Relaxed structures: ZrTiO4

One point defect at a time was put into ZrTiO4: O vacancy (next to 1 Ti and 2 Zr); Ti vacancy. The perfect cell has 24 atoms. Its lattice was held, and the atoms relaxed.

A neutral O vacancy (next to 1 Ti and 2 Zr) in ZrTiO4 (Pmc21), 24-atom cell, relaxed in PBEsol (GPAW):
23
Lattice="-3.8536 0 -6.1273 3.8536 0 -6.1273 0 -9.3481 0" pbc="T T T"
Zr 0.004 -8.214 -12.233
O 0.002 -6.082 -12.241
O 0.264 -0.006 -10.684
O 0.06 -3.254 -9.185
Zr 0.093 -1.18 -9.168
O -1.927 -4.574 -7.664
O 1.927 -4.72 -7.616
O 0.251 -0.082 -7.603
O -1.927 -7.614 -6.405
Ti -1.927 -5.625 -6.192
Zr -0.004 -8.214 -6.106
O -0.002 -6.082 -6.113
Ti 1.927 -5.63 -6.066
O 1.927 -7.616 -5.873
O -1.927 -4.69 -4.655
O 1.927 -4.558 -4.604
O -0.264 -0.006 -4.556
Ti -1.927 -3.789 -3.065
Ti 1.927 -3.604 -3.068
O -0.06 -3.254 -3.058
O 1.927 -1.667 -3.065
Zr -0.093 -1.18 -3.041
O -0.251 -0.082 -1.475
